Relaxed structures: ScAgF4

Films of ScAgF4 were cut with (010) or (110) faces. Each has the bulk's composition, and bare surfaces. Indices refer to the conventional cell of the ordered crystal (P21/c). The in-plane lattice was held at the bulk's, and all atoms relaxed.

ScAgF4 (P21/c), relaxed in HSE06:
{"group": "P2_1/c", "cell": {"a": 6.339, "b": 5.216, "c": 5.859, "beta": 106.19}, "sites": [["Ag", "2a", 0, 0, 0], ["F", "4e", 0.2007, 0.1466, 0.3953], ["F", "4e", 0.4042, 0.7489, 0.222], ["Sc", "2d", 0.5, 0, 0.5]]}

The (010) surface of ScAgF4 (P21/c), 12.9 Å film, relaxed in r2SCAN:
30
Lattice="5.6173 0.2221 0 -1.2022 5.8004 0 0 0 25.7037" pbc="T T F"
F 4.294 2.049 6.838
F 1.264 3 6.807
F -0.572 5.203 6.912
Ag 2.351 0.899 6.965
Sc -0.452 3.398 7.552
F 3.478 3.742 8.777
F 0.484 3.785 9.339
F 1.75 1.368 9.399
Ag 0.067 0.048 10.244
Sc 2.215 3.131 10.215
F 2.503 4.967 10.951
F 3.887 2.5 11.238
F 1.121 2.464 11.833
F -0.415 4.745 12.188
Ag 2.809 0.111 12.852
Sc -0.601 2.9 12.852
F 4.83 1.278 13.516
F 3.294 3.558 13.87
F 0.528 3.523 14.466
F 1.912 1.055 14.752
Sc 2.2 2.892 15.489
Ag 4.348 5.975 15.46
F 2.665 4.654 16.305
F 3.932 2.237 16.365
F 0.937 2.281 16.926
Sc 4.867 2.624 18.151
Ag 2.064 5.124 18.739
F 4.988 0.82 18.792
F 3.151 3.023 18.896
F 0.121 3.974 18.866

The (010) surface of ScAgF4 (P21/c), 12.9 Å film, relaxed in PBEsol:
30
Lattice="5.7312 0.0873 0 -1.3669 5.8299 0 0 0 25.7037" pbc="T T F"
F 1.113 2.957 6.748
F 4.235 2 6.822
Ag 2.291 0.938 6.923
F -0.679 5.211 6.882
Sc -0.545 3.425 7.555
F 3.521 3.653 8.82
F 0.477 3.759 9.292
F 1.731 1.327 9.424
Sc 2.183 3.102 10.215
Ag -1.239 5.822 10.274
F 2.482 4.944 10.944
F 3.804 2.476 11.304
F 0.992 2.493 11.771
F -0.502 4.781 12.241
Ag 2.866 0.044 12.852
Sc -0.683 2.915 12.852
F 4.866 1.136 13.463
F 3.372 3.425 13.932
F 0.561 3.441 14.4
F 1.882 0.974 14.76
Ag 5.603 0.095 15.429
Sc 2.181 2.815 15.488
F 2.634 4.59 16.28
F 3.887 2.158 16.412
F 0.843 2.264 16.884
Sc 4.91 2.493 18.149
F 5.043 0.707 18.822
Ag 2.073 4.979 18.78
F 0.129 3.918 18.882
F 3.251 2.96 18.956

The (010) surface of ScAgF4 (P21/c), 12.9 Å film, relaxed in HSE06:
30
Lattice="5.8544 -0.1086 0 -1.6064 6.1031 0 0 0 25.7037" pbc="T T F"
F 0.918 3.079 6.563
Ag 2.108 1.058 6.725
F 4.171 1.999 6.79
F -0.896 5.364 6.829
Sc -0.676 3.587 7.493
F 3.584 3.659 8.867
F 0.487 3.821 9.149
F 1.749 1.373 9.391
Sc 2.129 3.157 10.187
Ag -1.437 6.091 10.298
F 2.377 4.986 10.941
F 3.658 2.49 11.402
F 0.776 2.598 11.64
F -0.667 4.93 12.251
Ag 2.927 -0.054 12.852
Sc -0.803 3.052 12.852
F 4.915 1.064 13.452
F 3.472 3.397 14.064
F 0.59 3.505 14.301
F 1.871 1.008 14.763
Ag 5.685 -0.097 15.406
Sc 2.119 2.838 15.517
F 2.499 4.621 16.312
F 3.761 2.173 16.554
F 0.664 2.336 16.836
Sc 4.924 2.408 18.211
F 5.144 0.631 18.875
F 0.077 3.995 18.913
Ag 2.14 4.936 18.979
F 3.33 2.916 19.141

The (110) surface of ScAgF4 (P21/c), 9.7 Å film, relaxed in r2SCAN:
30
Lattice="5.6164 0.1672 0 -1.2015 7.7978 0 0 0 22.0255" pbc="T T F"
F 4.409 6.075 6.743
F 1.271 6.345 6.665
F 4.961 0.892 7.246
F 1.948 1.456 7.318
Ag 0.342 4.124 7.285
Sc -0.154 7.382 7.53
F 3.827 3.407 7.876
Ag 2.738 5.43 8.353
Sc 3.608 1.583 8.554
F 1.529 7.542 8.962
F 4.55 6.983 9.199
F 0.84 4.392 9.659
F 5.208 1.95 9.792
F 2.443 2.154 10.117
Sc 0.796 2.916 11.013
Ag 0.196 6.814 11.013
F 4.767 3.845 11.909
F 2.001 4.048 12.233
F 0.753 1.439 12.366
F 1.457 6.813 12.827
F 4.479 6.254 13.063
Sc 3.601 4.415 13.471
Ag 4.471 0.568 13.672
F 3.382 2.591 14.149
Sc 0.545 6.247 14.496
Ag 1.25 1.707 14.74
F -0.355 4.375 14.707
F 2.248 5.106 14.779
F 1.598 7.721 15.282
F -0.879 7.284 15.36

The (110) surface of ScAgF4 (P21/c), 9.7 Å film, relaxed in PBEsol:
30
Lattice="5.7312 0.0656 0 -1.3669 7.7913 0 0 0 22.0255" pbc="T T F"
F 4.028 6.151 6.466
F 0.91 6.314 6.689
F 4.964 1.015 7.186
F 1.999 1.265 7.338
Sc -0.588 7.433 7.281
Ag -0.066 4.38 7.565
F 3.668 3.443 7.932
Ag 2.54 5.439 8.271
Sc 3.598 1.544 8.587
F -0.979 6.803 9.051
F 1.864 7.493 9.187
F 5.214 1.981 9.754
F 0.79 4.467 9.788
F 2.348 2.131 10.05
Sc 0.761 2.891 11.013
Ag 0.077 6.786 11.013
F 4.904 3.716 11.975
F 0.732 1.315 12.238
F 2.038 3.866 12.271
F 4.022 6.145 12.839
F 1.133 6.77 12.975
Sc 3.654 4.303 13.438
Ag 4.713 0.409 13.755
F 3.584 2.404 14.094
Ag 1.587 1.402 14.461
F -0.478 4.517 14.688
Sc 0.742 6.14 14.745
F 2.288 4.832 14.84
F -0.755 7.259 15.337
F 1.857 7.488 15.559

The (110) surface of ScAgF4 (P21/c), 9.7 Å film, relaxed in HSE06:
30
Lattice="5.8592 -0.0842 0 -1.6095 8.0286 0 0 0 22.0255" pbc="T T F"
F 4.023 6.318 6.592
F 0.724 6.32 6.773
Ag -0.265 4.322 7.131
F 2.132 1.207 7.172
Sc -0.615 7.587 7.531
F 5.228 0.82 7.564
F 3.72 3.304 7.944
Ag 2.474 5.455 8.301
Sc 3.618 1.462 8.622
F 1.217 7.652 8.974
F 4.478 6.769 9.183
F 0.708 4.329 9.575
F 2.148 1.973 9.959
F 5.03 1.836 10.053
Sc 0.699 2.945 11.013
Ag -0.105 6.96 11.013
F 2.228 3.97 11.972
F -0.749 3.917 12.067
F 0.69 1.562 12.45
F 1.17 7.066 12.842
F 4.432 6.183 13.051
Sc 3.64 4.345 13.403
Ag 4.784 0.351 13.724
F 3.538 2.502 14.081
F 2.03 4.986 14.461
Sc 0.405 6.333 14.495
Ag 1.664 1.569 14.895
F -0.733 4.684 14.853
F -0.934 7.599 15.253
F 1.625 7.517 15.433
